Crystal record: Cd5ZnSe4Te2 (P3m1)

The starting structure is that of CdSe (P6_3mc), with 1/6 of the Cd replaced by Zn and 1/3 of the Se replaced by Te in one ordered arrangement.

Method
Structure relaxed by PBEsol in the program VASP. Also run on that structure: the hybrid HSE06 (VASP). Relaxed separately: the machine-learned potential PET-OMat-S+D3(BJ).

Computing times, on virtual CPUs of a shared AMD EPYC server
Method | k-points | One run
PBEsol (VASP) | 7×7×1 | 2.4 min on 1 CPU
r2SCAN (VASP) | 7×7×1 | 3 min on 4 CPUs
HSE06 (VASP) | 4×4×1 | 3.1 min on 16 CPUs
TPSSh (VASP) | 4×4×1 | 2.7 min on 16 CPUs
PET-OMat-S+D3(BJ) | n/a | under 1 s on 1 CPU
One run is the wall time to compute the 12-atom cell from scratch, at fixed geometry with those k-points, plus any analysis of its bands, orbitals and charges, which differs between methods.

Spin-orbit coupling is left out of the properties listed below, though the crystal holds Te.

Structure
The crystal is trigonal (P3m1). Its primitive cell in extended XYZ format, in Å:
12
Lattice="4.3392 0 0 -2.1696 3.7578 0 0 0 21.4712" pbc="T T T"
Zn 0 0 3.582
Se 0 0 6.032
Se 2.17 1.253 2.943
Se 2.17 1.253 9.525
Se 0 0 20.9
Cd 2.17 1.253 6.881
Cd 0 0 10.382
Cd 2.17 1.253 14.346
Cd 0 0 18.282
Cd 2.17 1.253 0.3
Te 0 0 13.195
Te 2.17 1.253 17.129

Properties
Property | Method and value
Band gap (eV) | PBEsol gives 0.00, HSE06 gives 0.86
Formation energy (eV/atom) | PBEsol gives −0.477, PET-OMat-S+D3(BJ) gives −0.466
Volume per atom (Å³) | PBEsol gives 29.18, PET-OMat-S+D3(BJ) gives 29.59
Bulk modulus (GPa) | PBEsol gives 48, PET-OMat-S+D3(BJ) gives 46
Shear modulus (GPa) | PBEsol gives 14, PET-OMat-S+D3(BJ) gives 14

It has no band gap in PBEsol.

Stability
At 0 K, PBEsol finds no imaginary vibration at the zone centre.